Relaxed structures: AlInSi2S6

A uniaxial stress strained AlInSi2S6 along [100]. Positive strain is tensile. Indices refer to the conventional cell of the ordered crystal (Cm). The atoms and the rest of the lattice relaxed, so that the only stress is the imposed one.

AlInSi2S6 (Cm), relaxed in r2SCAN+D3(BJ):
{"group": "Cm", "cell": {"a": 12.125, "b": 3.465, "c": 9.938, "beta": 91.5}, "sites": [["Al", "2a", 0.3936, 0.5, 0.0639], ["In", "2a", 0.0857, 0, 0.9382], ["S", "2a", 0.0804, 0.5, 0.7365], ["S", "2a", 0.1318, 0, 0.4149], ["S", "2a", 0.1985, 0.5, 0.1163], ["S", "2a", 0.3224, 0, 0.9024], ["S", "2a", 0.3506, 0.5, 0.5991], ["S", "2a", 0.4289, 0, 0.2275], ["Si", "2a", 0.1004, 0.5, 0.2888], ["Si", "2a", 0.4078, 0, 0.7125]]}

AlInSi2S6 (Cm), -1.2% uniaxial strain along [100], relaxed in r2SCAN+D3(BJ):
{"group": "Cm", "cell": {"a": 11.979, "b": 3.468, "c": 10.008, "beta": 91.1}, "sites": [["Al", "2a", 0.3939, 0.5, 0.0651], ["In", "2a", 0.0871, 0, 0.9359], ["S", "2a", 0.0809, 0.5, 0.7359], ["S", "2a", 0.1323, 0, 0.4145], ["S", "2a", 0.1986, 0.5, 0.1165], ["S", "2a", 0.3217, 0, 0.9026], ["S", "2a", 0.3495, 0.5, 0.6], ["S", "2a", 0.4284, 0, 0.2273], ["Si", "2a", 0.1011, 0.5, 0.2894], ["Si", "2a", 0.4066, 0, 0.7126]]}

AlInSi2S6 (Cm), -1.2% uniaxial strain along [100], relaxed in rVV10:
{"group": "Cm", "cell": {"a": 12.074, "b": 3.525, "c": 10.106, "beta": 90.58}, "sites": [["Al", "2a", 0.3949, 0.5, 0.0695], ["In", "2a", 0.0875, 0, 0.9306], ["S", "2a", 0.0789, 0.5, 0.7276], ["S", "2a", 0.1322, 0, 0.42], ["S", "2a", 0.2004, 0.5, 0.1191], ["S", "2a", 0.3227, 0, 0.903], ["S", "2a", 0.3448, 0.5, 0.5977], ["S", "2a", 0.4305, 0, 0.2298], ["Si", "2a", 0.1041, 0.5, 0.2937], ["Si", "2a", 0.4039, 0, 0.7091]]}

AlInSi2S6 (Cm), -1.2% uniaxial strain along [100], relaxed in HSE06+D3(BJ):
{"group": "Cm", "cell": {"a": 11.843, "b": 3.437, "c": 9.804, "beta": 90.78}, "sites": [["Al", "2a", 0.3945, 0.5, 0.0666], ["In", "2a", 0.0878, 0, 0.9343], ["S", "2a", 0.083, 0.5, 0.7324], ["S", "2a", 0.1328, 0, 0.4199], ["S", "2a", 0.1979, 0.5, 0.1167], ["S", "2a", 0.3212, 0, 0.9017], ["S", "2a", 0.3503, 0.5, 0.5938], ["S", "2a", 0.4257, 0, 0.2324], ["Si", "2a", 0.0997, 0.5, 0.2932], ["Si", "2a", 0.4071, 0, 0.7089]]}

AlInSi2S6 (Cm), +1.2% uniaxial strain along [100], relaxed in r2SCAN+D3(BJ):
{"group": "Cm", "cell": {"a": 12.271, "b": 3.463, "c": 9.864, "beta": 91.94}, "sites": [["Al", "2a", 0.3934, 0.5, 0.0629], ["In", "2a", 0.0842, 0, 0.9405], ["S", "2a", 0.0798, 0.5, 0.7373], ["S", "2a", 0.1315, 0, 0.4153], ["S", "2a", 0.1981, 0.5, 0.1159], ["S", "2a", 0.3231, 0, 0.9019], ["S", "2a", 0.352, 0.5, 0.5977], ["S", "2a", 0.4293, 0, 0.228], ["Si", "2a", 0.0997, 0.5, 0.2882], ["Si", "2a", 0.409, 0, 0.7123]]}

AlInSi2S6 (Cm), +1.2% uniaxial strain along [100], relaxed in rVV10:
{"group": "Cm", "cell": {"a": 12.367, "b": 3.519, "c": 9.964, "beta": 91.36}, "sites": [["Al", "2a", 0.394, 0.5, 0.067], ["In", "2a", 0.0853, 0, 0.935], ["S", "2a", 0.0775, 0.5, 0.7278], ["S", "2a", 0.1309, 0, 0.4212], ["S", "2a", 0.2005, 0.5, 0.1192], ["S", "2a", 0.3242, 0, 0.9029], ["S", "2a", 0.3463, 0.5, 0.5959], ["S", "2a", 0.4319, 0, 0.2298], ["Si", "2a", 0.103, 0.5, 0.2927], ["Si", "2a", 0.4063, 0, 0.7084]]}

AlInSi2S6 (Cm), +1.2% uniaxial strain along [100], relaxed in HSE06+D3(BJ):
{"group": "Cm", "cell": {"a": 12.131, "b": 3.433, "c": 9.659, "beta": 91.72}, "sites": [["Al", "2a", 0.3938, 0.5, 0.0642], ["In", "2a", 0.0849, 0, 0.9392], ["S", "2a", 0.0818, 0.5, 0.7341], ["S", "2a", 0.1323, 0, 0.4207], ["S", "2a", 0.1977, 0.5, 0.1161], ["S", "2a", 0.3223, 0, 0.9008], ["S", "2a", 0.3526, 0.5, 0.5913], ["S", "2a", 0.4268, 0, 0.233], ["Si", "2a", 0.0986, 0.5, 0.2919], ["Si", "2a", 0.4093, 0, 0.7087]]}

AlInSi2S6 (Cm), +2.4% uniaxial strain along [100], relaxed in r2SCAN+D3(BJ):
{"group": "Cm", "cell": {"a": 12.417, "b": 3.461, "c": 9.795, "beta": 92.4}, "sites": [["Al", "2a", 0.3934, 0.5, 0.062], ["In", "2a", 0.0826, 0, 0.9428], ["S", "2a", 0.0792, 0.5, 0.7383], ["S", "2a", 0.1312, 0, 0.4157], ["S", "2a", 0.1976, 0.5, 0.1155], ["S", "2a", 0.3239, 0, 0.9013], ["S", "2a", 0.3534, 0.5, 0.5963], ["S", "2a", 0.4297, 0, 0.2285], ["Si", "2a", 0.0991, 0.5, 0.2876], ["Si", "2a", 0.41, 0, 0.7121]]}

AlInSi2S6 (Cm), +2.4% uniaxial strain along [100], relaxed in rVV10:
{"group": "Cm", "cell": {"a": 12.514, "b": 3.516, "c": 9.896, "beta": 91.83}, "sites": [["Al", "2a", 0.3939, 0.5, 0.0659], ["In", "2a", 0.0837, 0, 0.9373], ["S", "2a", 0.0767, 0.5, 0.7285], ["S", "2a", 0.1308, 0, 0.4217], ["S", "2a", 0.2003, 0.5, 0.119], ["S", "2a", 0.3248, 0, 0.9026], ["S", "2a", 0.3473, 0.5, 0.5946], ["S", "2a", 0.4325, 0, 0.2302], ["Si", "2a", 0.1027, 0.5, 0.2921], ["Si", "2a", 0.4072, 0, 0.7081]]}

AlInSi2S6 (Cm), +2.4% uniaxial strain along [100], relaxed in HSE06+D3(BJ):
{"group": "Cm", "cell": {"a": 12.275, "b": 3.431, "c": 9.586, "beta": 92.21}, "sites": [["Al", "2a", 0.3937, 0.5, 0.0632], ["In", "2a", 0.0833, 0, 0.9416], ["S", "2a", 0.0812, 0.5, 0.7351], ["S", "2a", 0.132, 0, 0.4212], ["S", "2a", 0.1973, 0.5, 0.1157], ["S", "2a", 0.3229, 0, 0.9001], ["S", "2a", 0.354, 0.5, 0.5898], ["S", "2a", 0.4272, 0, 0.2336], ["Si", "2a", 0.0979, 0.5, 0.2912], ["Si", "2a", 0.4104, 0, 0.7085]]}

AlInSi2S6 (Cm), +2.4% uniaxial strain along [100], other dimensions held, relaxed in r2SCAN+D3(BJ):
{"group": "Cm", "cell": {"a": 12.416, "b": 3.465, "c": 9.935, "beta": 91.51}, "sites": [["Al", "2a", 0.3931, 0.5, 0.0619], ["In", "2a", 0.0835, 0, 0.9421], ["S", "2a", 0.0805, 0.5, 0.7398], ["S", "2a", 0.1284, 0, 0.4109], ["S", "2a", 0.197, 0.5, 0.1142], ["S", "2a", 0.3248, 0, 0.9033], ["S", "2a", 0.3551, 0.5, 0.6021], ["S", "2a", 0.4286, 0, 0.2258], ["Si", "2a", 0.0975, 0.5, 0.2845], ["Si", "2a", 0.4116, 0, 0.7155]]}

AlInSi2S6 (Cm), +2.4% uniaxial strain along [100], other dimensions held, relaxed in rVV10:
{"group": "Cm", "cell": {"a": 12.514, "b": 3.522, "c": 10.037, "beta": 90.99}, "sites": [["Al", "2a", 0.3937, 0.5, 0.0661], ["In", "2a", 0.0848, 0, 0.9361], ["S", "2a", 0.0776, 0.5, 0.7293], ["S", "2a", 0.1282, 0, 0.4173], ["S", "2a", 0.1999, 0.5, 0.118], ["S", "2a", 0.3259, 0, 0.9046], ["S", "2a", 0.3482, 0.5, 0.6005], ["S", "2a", 0.4319, 0, 0.2274], ["Si", "2a", 0.1015, 0.5, 0.2894], ["Si", "2a", 0.4083, 0, 0.7113]]}

AlInSi2S6 (Cm), +2.4% uniaxial strain along [100], other dimensions held, relaxed in HSE06+D3(BJ):
{"group": "Cm", "cell": {"a": 12.275, "b": 3.435, "c": 9.731, "beta": 91.25}, "sites": [["Al", "2a", 0.3935, 0.5, 0.0632], ["In", "2a", 0.0843, 0, 0.9407], ["S", "2a", 0.0824, 0.5, 0.7363], ["S", "2a", 0.1294, 0, 0.4163], ["S", "2a", 0.1967, 0.5, 0.1144], ["S", "2a", 0.3239, 0, 0.9023], ["S", "2a", 0.3554, 0.5, 0.5959], ["S", "2a", 0.4262, 0, 0.2308], ["Si", "2a", 0.0964, 0.5, 0.2882], ["Si", "2a", 0.4118, 0, 0.7119]]}
